Relaxed structures: Al2AsSb

Shear strain was applied to Al2AsSb between [1-100] and [0001]. The strain is the decrease of the right angle between them, in hundredths of a radian. Indices refer to the conventional cell of the ordered crystal (R3m). On the cubic axes of the simpler crystal in which As and Sb aren't told apart, [0001] is of the type <111> and [1-100] is of the type <211>. Only the atoms relaxed in the strained cells.

Al2AsSb (R3m), +2.25% shear strain between [1-100] and [0001], relaxed in PBE (VASP):
{"group": "Cm", "cell": {"a": 7.328, "b": 4.231, "c": 7.289, "beta": 108.28}, "sites": [["Al", "2a", 0.0051, 0, 0.0166], ["Al", "2a", 0.4937, 0, 0.4845], ["As", "2a", 0.1253, 0, 0.376], ["Sb", "2a", 0.1259, 0.5, 0.8729]]}

Al2AsSb (R3m), +4.5% shear strain between [1-100] and [0001], relaxed in PBE (VASP):
{"group": "Cm", "cell": {"a": 7.329, "b": 4.231, "c": 7.238, "beta": 107.13}, "sites": [["Al", "2a", 0.0048, 0, 0.0166], ["Al", "2a", 0.4926, 0, 0.4846], ["As", "2a", 0.1252, 0, 0.376], ["Sb", "2a", 0.1274, 0.5, 0.8728]]}

Al2AsSb (R3m), +6.75% shear strain between [1-100] and [0001], relaxed in PBE (VASP):
{"group": "Cm", "cell": {"a": 7.332, "b": 4.231, "c": 7.188, "beta": 105.96}, "sites": [["Al", "2a", 0.0044, 0, 0.0167], ["Al", "2a", 0.4916, 0, 0.4848], ["As", "2a", 0.1251, 0, 0.3759], ["Sb", "2a", 0.1289, 0.5, 0.8727]]}
